Relaxed structures: SnGe3S2Te2

In SnGe3S2Te2, every Sn atom was replaced by Mn, Ni or Pb. Each began in the structure of SnGe3S2Te2, and the atoms and the lattice relaxed within its symmetry.

SnGe3S2Te2 (R-3m), unstable to distortion according to a learned potential, relaxed in PBEsol (VASP):
{"group": "R-3m", "cell": {"a": 4.057, "c": 39.445}, "sites": [["Ge", "3b", 0, 0, 0.5], ["Ge", "6c", 0, 0, 0.256], ["S", "6c", 0, 0, 0.3749], ["Sn", "3a", 0, 0, 0], ["Te", "6c", 0, 0, 0.1219]]}

MnGe3S2Te2 (R-3m), spin-polarized, unstable to distortion according to a learned potential, relaxed in PBEsol (VASP):
{"group": "R-3m", "cell": {"a": 3.951, "c": 38.289}, "sites": [["Ge", "3b", 0, 0, 0.5], ["Ge", "6c", 0, 0, 0.2604], ["Mn", "3a", 0, 0, 0], ["S", "6c", 0, 0, 0.3672], ["Te", "6c", 0, 0, 0.1195]]}

NiGe3S2Te2 (R-3m), unstable to distortion according to a learned potential, relaxed in PBEsol (VASP):
{"group": "R-3m", "cell": {"a": 3.847, "c": 37.018}, "sites": [["Ge", "3b", 0, 0, 0.5], ["Ge", "6c", 0, 0, 0.2667], ["Ni", "3a", 0, 0, 0], ["S", "6c", 0, 0, 0.3627], ["Te", "6c", 0, 0, 0.1172]]}

PbGe3S2Te2 (R-3m), unstable to distortion according to a learned potential, relaxed in PBEsol (VASP):
{"group": "R-3m", "cell": {"a": 4.077, "c": 39.908}, "sites": [["Ge", "3b", 0, 0, 0.5], ["Ge", "6c", 0, 0, 0.2546], ["Pb", "3a", 0, 0, 0], ["S", "6c", 0, 0, 0.3774], ["Te", "6c", 0, 0, 0.1227]]}

NiGe3S2Te2 (R-3m), held on the lattice of SnGe3S2Te2, spin-polarized, relaxed in r2SCAN (VASP):
{"group": "R-3m", "cell": {"a": 4.103, "c": 39.895}, "sites": [["Ge", "3b", 0, 0, 0.5], ["Ge", "6c", 0, 0, 0.2618], ["Ni", "3a", 0, 0, 0], ["S", "6c", 0, 0, 0.3656], ["Te", "6c", 0, 0, 0.1191]]}

NiGe3S2Te2 (R-3m), held on the lattice of SnGe3S2Te2, spin-polarized, relaxed in PBEsol (VASP):
{"group": "R-3m", "cell": {"a": 4.056, "c": 39.46}, "sites": [["Ge", "3b", 0, 0, 0.5], ["Ge", "6c", 0, 0, 0.2648], ["Ni", "3a", 0, 0, 0], ["S", "6c", 0, 0, 0.3635], ["Te", "6c", 0, 0, 0.1181]]}
